BiSbTe2Se (R3m)

BiSbTe2Se was modelled from BiSbTe3 (R3m; itself made from Bi2Te3 by substitution) by replacing 33.3% of the Te by Se in an ordered pattern.

How was it computed?
Structure relaxed by PBE+D3(BJ) in our DFT code. Also run on that structure: the hybrid PBE0+D3(BJ)-ATM (our DFT code). Relaxed separately: the machine-learned potential PET-OMat-S+D3(BJ).

Computing times, on virtual CPUs of a shared Intel Xeon (Granite Rapids) server
Method | k-points | One run
PBE+D3(BJ) (our DFT code) | 6×6×6 | 55 s on 1 CPU
r2SCAN+rVV10 (VASP) | 6×6×6 | not given
PBE0+D3(BJ)-ATM (our DFT code) | 4×4×4 | 3.3 min on 1 CPU
PET-OMat-S+D3(BJ) | n/a | under 1 s on 1 CPU
One run is the wall time to compute the 5-atom cell from scratch, at fixed geometry with those k-points, plus any analysis of its bands, orbitals and charges, which differs between methods.

Spin-orbit coupling is left out of the properties listed below, though the crystal holds Bi and Te.

What does the calculation predict?
Band gap (eV): PBE+D3(BJ) gives 0.22, PBE0+D3(BJ)-ATM gives 1.03
Formation energy (eV/atom): PBE+D3(BJ) gives −0.224, PET-OMat-S+D3(BJ) gives −0.219
Volume per atom (Å³): PBE+D3(BJ) gives 30.64, PET-OMat-S+D3(BJ) gives 31.05
Bulk modulus (GPa): PBE+D3(BJ) gives 40, PET-OMat-S+D3(BJ) gives 36

The PBE+D3(BJ) gap is so narrow that the bands may be crossed or inverted.

What is known of its stability?
At 0 K, PBE+D3(BJ) finds no imaginary vibration at the zone centre. Its PBE+D3(BJ) energy of mixing from BiSbTe3 and BiSbSe3 in the R3m structure is +5 meV/atom.

Where are the atoms?
The crystal is trigonal (R3m). Its primitive cell in extended XYZ format, in Å:
5
Lattice="2.1264 1.2277 9.7802 -2.1264 1.2277 9.7802 0 -2.4553 9.7802" pbc="T T T"
Sb 0 0 11.78
Se 0 0 6.167
Te 0 0 29.319
Te 0 0 23.264
Bi 0 0 17.491

Bi has 3 Se at 2.90 and 3 Te at 3.20 Å; Sb has 6 Te at 2.99 to 3.18 Å.